Relaxed structures: Mg3Cd

Films of Mg3Cd with (0001) faces were cut to different thicknesses. Each has the bulk's composition, and bare surfaces. The in-plane lattice was held at the bulk's, and all atoms relaxed.

The (0001) surface of Mg3Cd (P63/mmc), 5.1 Å film, relaxed in PBE (VASP):
8
Lattice="6.2993 0 0 -3.1496 5.4553 0 0 0 15.5501" pbc="T T F"
Mg 0 1.825 6.422
Mg -1.569 4.543 6.422
Mg 1.569 4.543 6.422
Cd 3.15 1.818 6.465
Mg 1.581 0.913 9.128
Mg 4.719 0.913 9.128
Cd 0 3.637 9.085
Mg 3.15 3.63 9.128

The (0001) surface of Mg3Cd (P63/mmc), 7.7 Å film, relaxed in PBE (VASP):
12
Lattice="6.2993 0 0 -3.1496 5.4553 0 0 0 18.1002" pbc="T T F"
Mg 0 1.831 6.386
Cd 3.15 1.818 6.435
Mg -1.564 4.54 6.386
Mg 1.564 4.54 6.386
Mg 1.58 0.912 9.05
Mg 4.72 0.912 9.05
Cd 0 3.637 9.05
Mg 3.15 3.631 9.05
Mg 0 1.831 11.714
Cd 3.15 1.818 11.665
Mg -1.564 4.54 11.714
Mg 1.564 4.54 11.714

The (0001) surface of Mg3Cd (P63/mmc), 10.2 Å film, relaxed in PBE (VASP):
16
Lattice="6.2993 0 0 -3.1496 5.4553 0 0 0 20.6503" pbc="T T F"
Mg 0 1.829 6.362
Cd 3.15 1.818 6.423
Mg -1.566 4.541 6.362
Mg 1.566 4.541 6.362
Mg 1.581 0.913 9.015
Mg 4.719 0.913 9.015
Cd 0 3.637 9.016
Mg 3.15 3.63 9.015
Mg 0 1.825 11.636
Cd 3.15 1.818 11.635
Mg -1.569 4.543 11.636
Mg 1.569 4.543 11.636
Cd 0 3.637 14.227
Mg 1.584 0.915 14.288
Mg 4.715 0.915 14.288
Mg 3.15 3.626 14.288
